Relaxed structures: BaFeCoP2

Superlattices of BaFeCoP2 and SrFeCoP2 were built with (110) interfaces. Each has n planes of Ba and then n of Sr, and n was varied. Each stands free: its atoms and lattice relaxed, so the two kinds of layer share one in-plane lattice. The two pure crystals are given unstrained, in the same structure.

BaFeCoP2 (I-4m2), relaxed in SOGGA (VASP):
{"group": "I-4m2", "cell": {"a": 3.703, "c": 12.295}, "sites": [["Ba", "2a", 0, 0, 0], ["Co", "2c", 0, 0.5, 0.25], ["Fe", "2d", 0, 0.5, 0.75], ["P", "4e", 0, 0, 0.343]]}

BaFeCoP2 (I-4m2), relaxed in HSE03 (our DFT code):
{"group": "I-4m2", "cell": {"a": 3.737, "c": 12.387}, "sites": [["Ba", "2a", 0, 0, 0], ["Co", "2c", 0, 0.5, 0.25], ["Fe", "2d", 0, 0.5, 0.75], ["P", "4e", 0, 0, 0.3383]]}

BaFeCoP2 (I-4m2), relaxed in HSE06 (our DFT code):
{"group": "I-4m2", "cell": {"a": 3.735, "c": 12.377}, "sites": [["Ba", "2a", 0, 0, 0], ["Co", "2c", 0, 0.5, 0.25], ["Fe", "2d", 0, 0.5, 0.75], ["P", "4e", 0, 0, 0.3382]]}

BaSrFe2Co2P4 (C222), 1 + 1 superlattice, relaxed in PBEsol (our DFT code):
{"group": "C222", "cell": {"a": 5.246, "b": 12.008, "c": 5.246}, "sites": [["Ba", "2c", 0, 0.5, 0.5], ["Co", "4k", 0.25, 0.25, 0.2483], ["Fe", "4k", 0.25, 0.25, 0.7516], ["P", "4g", 0, 0.3464, 0], ["P", "4h", 0, 0.1556, 0.5], ["Sr", "2a", 0, 0, 0]]}

BaSrFe2Co2P4 (C222), 1 + 1 superlattice, relaxed in SOGGA (VASP):
{"group": "C222", "cell": {"a": 5.234, "b": 11.923, "c": 5.234}, "sites": [["Ba", "2c", 0, 0.5, 0.5], ["Co", "4k", 0.25, 0.25, 0.2483], ["Fe", "4k", 0.25, 0.25, 0.7516], ["P", "4g", 0, 0.3472, 0], ["P", "4h", 0, 0.155, 0.5], ["Sr", "2a", 0, 0, 0]]}

BaSrFe2Co2P4 (C222), 1 + 1 superlattice, relaxed in HSE03 (our DFT code):
{"group": "C222", "cell": {"a": 5.277, "b": 12.01, "c": 5.275}, "sites": [["Ba", "2c", 0, 0.5, 0.5], ["Co", "4k", 0.25, 0.25, 0.2485], ["Fe", "4k", 0.25, 0.25, 0.7514], ["P", "4g", 0, 0.3425, 0], ["P", "4h", 0, 0.1595, 0.5], ["Sr", "2a", 0, 0, 0]]}

BaSrFe2Co2P4 (C222), 1 + 1 superlattice, relaxed in HSE06 (our DFT code):
{"group": "C222", "cell": {"a": 5.274, "b": 11.999, "c": 5.272}, "sites": [["Ba", "2c", 0, 0.5, 0.5], ["Co", "4k", 0.25, 0.25, 0.2484], ["Fe", "4k", 0.25, 0.25, 0.7515], ["P", "4g", 0, 0.3423, 0], ["P", "4h", 0, 0.1597, 0.5], ["Sr", "2a", 0, 0, 0]]}

BaSrFe2Co2P4 (C222), 2 + 2 superlattice, relaxed in r2SCAN (our DFT code):
{"group": "C222", "cell": {"a": 5.277, "b": 12.227, "c": 10.553}, "sites": [["Ba", "4k", 0.25, 0.25, 0.3752], ["Co", "2a", 0, 0, 0], ["Co", "2d", 0, 0, 0.5], ["Co", "4j", 0, 0.5, 0.2477], ["Fe", "2b", 0, 0.5, 0], ["Fe", "2c", 0, 0.5, 0.5], ["Fe", "4i", 0, 0, 0.2475], ["P", "8l", 0.2499, 0.0947, 0.1231], ["P", "8l", 0.2499, 0.4085, 0.6271], ["Sr", "4k", 0.25, 0.25, 0.8759]]}

BaSrFe2Co2P4 (C222), 2 + 2 superlattice, relaxed in PBEsol (our DFT code):
{"group": "C222", "cell": {"a": 5.246, "b": 12.011, "c": 10.491}, "sites": [["Ba", "4k", 0.25, 0.25, 0.3754], ["Co", "2a", 0, 0, 0], ["Co", "2d", 0, 0, 0.5], ["Co", "4j", 0, 0.5, 0.2477], ["Fe", "2b", 0, 0.5, 0], ["Fe", "2c", 0, 0.5, 0.5], ["Fe", "4i", 0, 0, 0.2475], ["P", "8l", 0.25, 0.0938, 0.627], ["P", "8l", 0.25, 0.403, 0.1232], ["Sr", "4k", 0.25, 0.25, 0.8757]]}

BaSrFe2Co2P4 (C222), 2 + 2 superlattice, relaxed in SOGGA (VASP):
{"group": "C222", "cell": {"a": 5.233, "b": 11.93, "c": 10.468}, "sites": [["Ba", "4k", 0.25, 0.25, 0.3757], ["Co", "2a", 0, 0, 0], ["Co", "2d", 0, 0, 0.5], ["Co", "4j", 0, 0.5, 0.2477], ["Fe", "2b", 0, 0.5, 0], ["Fe", "2c", 0, 0.5, 0.5], ["Fe", "4i", 0, 0, 0.2475], ["P", "8l", 0.25, 0.0944, 0.6269], ["P", "8l", 0.25, 0.4023, 0.1233], ["Sr", "4k", 0.25, 0.25, 0.8754]]}

BaSrFe2Co2P4 (C222), 2 + 2 superlattice, relaxed in HSE06 (our DFT code):
{"group": "C222", "cell": {"a": 5.273, "b": 12.013, "c": 10.541}, "sites": [["Ba", "4k", 0.25, 0.25, 0.3752], ["Co", "2a", 0, 0, 0], ["Co", "2d", 0, 0, 0.5], ["Co", "4j", 0, 0.5, 0.2479], ["Fe", "2b", 0, 0.5, 0], ["Fe", "2c", 0, 0.5, 0.5], ["Fe", "4i", 0, 0, 0.2478], ["P", "8l", 0.2499, 0.0929, 0.1233], ["P", "8l", 0.2499, 0.4103, 0.6269], ["Sr", "4k", 0.25, 0.25, 0.8759]]}

SrFeCoP2 (I-4m2), relaxed in SOGGA (VASP):
{"group": "I-4m2", "cell": {"a": 3.702, "c": 11.447}, "sites": [["Co", "2c", 0, 0.5, 0.25], ["Fe", "2d", 0, 0.5, 0.75], ["P", "4e", 0, 0, 0.3501], ["Sr", "2a", 0, 0, 0]]}

SrFeCoP2 (I-4m2), relaxed in HSE03 (our DFT code):
{"group": "I-4m2", "cell": {"a": 3.724, "c": 11.566}, "sites": [["Co", "2c", 0, 0.5, 0.25], ["Fe", "2d", 0, 0.5, 0.75], ["P", "4e", 0, 0, 0.3454], ["Sr", "2a", 0, 0, 0]]}

SrFeCoP2 (I-4m2), relaxed in HSE06 (our DFT code):
{"group": "I-4m2", "cell": {"a": 3.721, "c": 11.561}, "sites": [["Co", "2c", 0, 0.5, 0.25], ["Fe", "2d", 0, 0.5, 0.75], ["P", "4e", 0, 0, 0.3452], ["Sr", "2a", 0, 0, 0]]}
